Relaxed structures: WSi2

The crystal structure of WSi2 was changed from MoSi2 type to P6222, AlB2 type or fluorite. The composition was held, and the atoms and the lattice relaxed within each structure's symmetry.

WSi2 (P6/mmm), unstable to distortion according to a learned potential, relaxed in PBEsol (VASP):
{"group": "P6/mmm", "cell": {"a": 4.295, "c": 2.581}, "sites": [["Si", "2d", "1/3", "2/3", 0.5], ["W", "1a", 0, 0, 0]]}

WSi2 (Fm-3m), unstable to distortion according to a learned potential, relaxed in PBEsol (VASP):
{"group": "Fm-3m", "cell": {"a": 5.838}, "sites": [["Si", "8c", 0.25, 0.25, 0.25], ["W", "4a", 0, 0, 0]]}
